Computed properties of Hg3ZnSe4 (I-42m)

The starting structure is a calculated one from the Alexandria database (agm003561368).

GPAW relaxed the cell in PBEsol, with GPAW's PBE PAW data sets, plane waves to 550 eV, Gaussian smearing of 0.02 eV. A copy was also relaxed with the hybrid HSE06 (VASP), the machine-learned potential PET-OMat-S and r2SCAN (GPAW).

Computing times, on virtual CPUs of a shared Intel Xeon server
Method | k-points | One run
PBEsol (GPAW) | 6×6×6 | 3.9 min on 2 CPUs
r2SCAN (GPAW) | 6×6×6 | 2.9 min on 8 CPUs
SCAN+rVV10 (VASP) | 6×6×6 | not given
HSE12s (VASP) | 3×3×3 | not given
HSE06 (VASP) | 3×3×3 | not given
PET-OMat-S | n/a | under 1 s on 1 CPU
One run is the wall time to compute the 8-atom cell from scratch, at fixed geometry with those k-points, plus any analysis of its bands, orbitals and charges, which differs between methods. Semilocal runs correct the energies, forces and stresses of HSE12s (VASP) and HSE06 (VASP) for a coarse k-mesh, and a single run's time leaves them out.

Spin-orbit coupling is left out of the properties listed below, though the crystal holds Hg. The HSE06 k-mesh is coarse, which can put its gap about 0.1 eV off.

The crystal is tetragonal (I-42m). Its primitive cell in POSCAR format:
Hg3ZnSe4
1.0
-3.0082 3.0082 6.0087
3.0082 -3.0082 6.0087
3.0082 3.0082 -6.0087
Zn Se Hg
1 4 3
Direct
0.5 0.5 0
0.1472 0.6165 0
0.3835 0.3835 0.5307
0.6165 0.1472 0
0.8528 0.8528 0.4693
0 0 0
0.25 0.75 0.5
0.75 0.25 0.5

Zn has 4 Se at 2.45 Å; Hg has 4 Se at 2.66 to 2.67 Å.

Band gap (eV): PBEsol gives 0.00, HSE06 gives 0.37, r2SCAN gives 0.00
Formation energy (eV/atom): PBEsol gives −0.335, HSE06 gives −0.440, PET-OMat-S gives −0.315
Volume per atom (Å³): PBEsol gives 27.19, HSE06 gives 27.75, PET-OMat-S gives 28.84, r2SCAN gives 27.78
Bulk modulus (GPa): PBEsol gives 55, PET-OMat-S gives 45, r2SCAN gives 53
Harmonic-mean electron mass (m_e): HSE06 gives 0.031
Harmonic-mean hole mass (m_e): HSE06 gives 0.09
Shear modulus (GPa): PBEsol gives 17, PET-OMat-S gives 17, r2SCAN gives 16

It has no band gap in PBEsol.

At 0 K, PBEsol finds no imaginary vibration at the zone centre.